Computed properties of Ni3Pt2Ag (Cm)

This crystal was modelled from Ru3Pt2Ag (Cm; itself made from Pt by substitution) by replacing Ru by Ni.

How was it computed?
The geometry is from PBEsol (VASP, 450 eV cutoff) under symmetry constraints. Single-point runs followed with r2SCAN (VASP). Values from the machine-learned potential SevenNet-0 follow a separate relaxation.

Computing times, on virtual CPUs of a shared Intel Xeon server
Method | k-points | One run
PBEsol (VASP) | 15×9×15 | not given
r2SCAN (VASP) | 15×9×15 | not given
SevenNet-0 | n/a | under 1 s on 1 CPU
PBEsol+DMFT (w2dynamics) | 14×8×14 | 14 min on 16 CPUs
One run is the wall time to compute the 6-atom cell from scratch, at fixed geometry with those k-points, plus any analysis of its bands, orbitals and charges, which differs between methods. DMFT's k-points and times are for primitive cells, which can have fewer atoms, and one run covers its bands and all the iterations of its loop.

The density of states is a broadened average over interpolated bands, and can be 20% or more from the value at the Fermi level itself. The spins were started parallel, and another order may lie lower.

Where are the atoms?
The crystal is monoclinic, Cm (No. 8), with a = 13.551 Å, b = 2.687 Å, c = 4.609 Å, β = 109.6°. Its sites are Ni 2a (0.3365, 0, 0.008), 2a (0.4941, 0, 0.493), 2a (0.8374, 0, 0.501); Ag 2a (0.6703, 0, 0.000); Pt 2a (0.9903, 0, 0.995), 2a (0.1714, 0, 0.503).

What does the calculation predict?
Property | PBEsol | SevenNet-0 | r2SCAN
Formation energy (eV/atom) | 0.090 | 0.091 | n/a
Spin moment per atom (μB) | 0.41 | n/a | 0.50
Volume per atom (Å³) | 13.18 | 13.73 | n/a
Bulk modulus (GPa) | n/a | 192 | n/a
Density of states at E_F (states/eV per atom) | 1.48 | n/a | 0.83

It has no band gap in PBEsol, and the states at the Fermi level are mainly Ni d and Pt d. Dynamical mean-field theory (PBEsol+DMFT in w2dynamics; U = 8.5 eV and J = 0.93 eV on Ni d) describes the paramagnet at 600 K. Such results depend on U and J. The paramagnet is a Fermi liquid. It has a mass enhancement of 2.2 and no large unscreened d moment.

What is known of its stability?
At 0 K, SevenNet-0 finds no imaginary vibration in a supercell of 48 atoms. In PBEsol it is unstable against its elements.